Relaxed structures: ErAs

In ErAs, every As atom was replaced by P or Sb. Each began in the structure of ErAs, and the atoms and the lattice relaxed within its symmetry.

ErAs (Fm-3m), spin-polarized, not the ground state, relaxed in PBEsol (VASP):
{"group": "Fm-3m", "cell": {"a": 5.719}, "sites": [["As", "4a", 0, 0, 0], ["Er", "4b", 0, 0, 0.5]]}

ErAs (Fm-3m), spin-polarized, not the ground state, relaxed in TPSS (VASP):
{"group": "Fm-3m", "cell": {"a": 5.773}, "sites": [["As", "4a", 0, 0, 0], ["Er", "4b", 0, 0, 0.5]]}

ErP (Fm-3m), spin-polarized, not the ground state, relaxed in PBEsol (VASP):
{"group": "Fm-3m", "cell": {"a": 5.553}, "sites": [["Er", "4b", 0, 0, 0.5], ["P", "4a", 0, 0, 0]]}

ErP (Fm-3m), spin-polarized, not the ground state, relaxed in TPSS (VASP):
{"group": "Fm-3m", "cell": {"a": 5.603}, "sites": [["Er", "4b", 0, 0, 0.5], ["P", "4a", 0, 0, 0]]}

ErSb (Fm-3m), spin-polarized, relaxed in PBEsol (VASP):
{"group": "Fm-3m", "cell": {"a": 6.13}, "sites": [["Er", "4b", 0, 0, 0.5], ["Sb", "4a", 0, 0, 0]]}

ErSb (Fm-3m), held on the lattice of ErAs, spin-polarized, relaxed in PBEsol (VASP):
{"group": "Fm-3m", "cell": {"a": 5.728}, "sites": [["Er", "4b", 0, 0, 0.5], ["Sb", "4a", 0, 0, 0]]}

ErSb (Fm-3m), held on the lattice of ErAs, spin-polarized, relaxed in TPSS (VASP):
{"group": "Fm-3m", "cell": {"a": 5.774}, "sites": [["Er", "4b", 0, 0, 0.5], ["Sb", "4a", 0, 0, 0]]}
